Crystal record: MgPb3SeSTe2 (Pm)

This crystal was modelled from MgCd3Se2Te2 (Amm2; itself made from CdTe by substitution) by replacing 50% of the Se by S in an ordered pattern, then replacing Cd by Pb.

Method
The geometry is from r2SCAN (our DFT code, 500 eV cutoff) under symmetry constraints. Single-point runs followed with the hybrid HSE06 (VASP). Values from PBEsol (our DFT code) follow a separate relaxation.

Computing times, on virtual CPUs of a shared AMD EPYC server
Method | k-points | One run
r2SCAN (our DFT code) | 6×4×4 | 1.8 min on 1 CPU
r2SCAN (VASP) | 6×4×4 | not given
PBEsol (our DFT code) | 6×4×4 | 75 s on 1 CPU
mBJ (VASP) | 6×4×4 | not given
HLE17 (VASP) | 6×4×4 | not given
HSEsol (VASP) | 4×2×2 | not given
HSE06 (VASP) | 4×2×2 | not given
One run is the wall time to compute the 8-atom cell from scratch, at fixed geometry with those k-points, plus any analysis of its bands, orbitals and charges, which differs between methods.

An atom moved by 1.3 Å as the cell relaxed, so its bonds may not be those that it was built with. Spin-orbit coupling is left out of the properties listed below, though the crystal holds Pb and Te. The formation energy's elemental references include the S8 molecule.

Structure
The crystal is monoclinic (Pm). Its primitive cell in POSCAR format:
MgPb3SeSTe2
1.0
4.523 0 0
0 5.2061 5.8392
0 -4.9714 5.5035
Mg S Se Pb Te
1 1 1 3 2
Direct
0.5 0.9943 0.0686
0.5 0.1825 0.775
0.5 0.671 0.0071
0 0.4565 0.8874
0 0.0005 0.6587
0.5 0.4432 0.3474
0 0.6358 0.5067
0 0.1163 0.2491

Properties
Band gap (eV): r2SCAN gives 1.29, HSE06 gives 1.49, PBEsol gives 0.50
Formation energy (eV/atom): r2SCAN gives −0.665, PBEsol gives −0.500
Volume per atom (Å³): r2SCAN gives 32.61, PBEsol gives 30.39
Harmonic-mean electron mass (m_e): PBEsol gives 0.283
Harmonic-mean hole mass (m_e): r2SCAN gives 0.65, PBEsol gives 0.57

In r2SCAN the gap is indirect; the conduction edge is mainly Pb p. HLE17 in the program VASP disagrees on the harmonic-mean electron mass, giving 0.483 m_e.

Stability
At 0 K, r2SCAN finds no imaginary vibration at the zone centre, though PBEsol finds it unstable against strain.